Relaxed structures: GaAlSeS

In GaAlSeS, one Ga atom in 8 (next to 1 Ga and 3 S) was replaced by Zn or Ge. All runs used one cell of 32 atoms, in which the atoms and the lattice relaxed.

GaAlSeS (P3m1), relaxed in PBE+D3(BJ) (GPAW):
{"group": "P3m1", "cell": {"a": 3.668, "c": 15.913}, "sites": [["Al", "1c", "2/3", "1/3", 0.677], ["Al", "1c", "2/3", "1/3", 0.8383], ["Ga", "1b", "1/3", "2/3", 0.1658], ["Ga", "1b", "1/3", "2/3", 0.3199], ["S", "1b", "1/3", "2/3", 0.9017], ["S", "1c", "2/3", "1/3", 0.0985], ["Se", "1b", "1/3", "2/3", 0.6012], ["Se", "1c", "2/3", "1/3", 0.3976]]}

Zn substituting for Ga (next to 1 Ga and 3 S) in GaAlSeS (P3m1), 1 in 8, spin-polarized, relaxed in PBE+D3(BJ) (GPAW):
{"group": "P3m1", "cell": {"a": 7.374, "c": 15.541}, "sites": [["Al", "1c", "2/3", "1/3", 0.6756], ["Al", "1c", "2/3", "1/3", 0.841], ["Al", "3d", 0.1668, 0.3336, 0.8414], ["Al", "3d", 0.1668, 0.3337, 0.6762], ["Ga", "1a", 0, 0, 0.3148], ["Ga", "3d", 0.0035, 0.5017, 0.3214], ["Ga", "3d", 0.0058, 0.5029, 0.1632], ["S", "1a", 0, 0, 0.9045], ["S", "1c", "2/3", "1/3", 0.1001], ["S", "3d", 0.1678, 0.3357, 0.0972], ["S", "3d", 0.5002, 0.0004, 0.9047], ["Se", "1a", 0, 0, 0.5999], ["Se", "1c", "2/3", "1/3", 0.3977], ["Se", "3d", 0.0004, 0.5002, 0.5993], ["Se", "3d", 0.1651, 0.3302, 0.3996], ["Zn", "1a", 0, 0, 0.1575]]}

Ge substituting for Ga (next to 1 Ga and 3 S) in GaAlSeS (P3m1), 1 in 8, spin-polarized, relaxed in PBE+D3(BJ) (GPAW):
{"group": "P3m1", "cell": {"a": 7.363, "c": 15.888}, "sites": [["Al", "1c", "2/3", "1/3", 0.6768], ["Al", "1c", "2/3", "1/3", 0.8382], ["Al", "3d", 0.1666, 0.3332, 0.6771], ["Al", "3d", 0.1667, 0.3334, 0.8386], ["Ga", "1a", 0, 0, 0.3208], ["Ga", "3d", 0.0008, 0.5004, 0.321], ["Ga", "3d", 0.5, 0, 0.167], ["Ge", "1a", 0, 0, 0.1573], ["S", "1a", 0, 0, 0.9021], ["S", "1c", "2/3", "1/3", 0.0995], ["S", "3d", 0.1736, 0.3471, 0.0964], ["S", "3d", 0.5002, 0.0004, 0.9016], ["Se", "1a", 0, 0, 0.6015], ["Se", "1c", "2/3", "1/3", 0.3978], ["Se", "3d", 0.0003, 0.5002, 0.6014], ["Se", "3d", 0.1671, 0.3343, 0.3988]]}
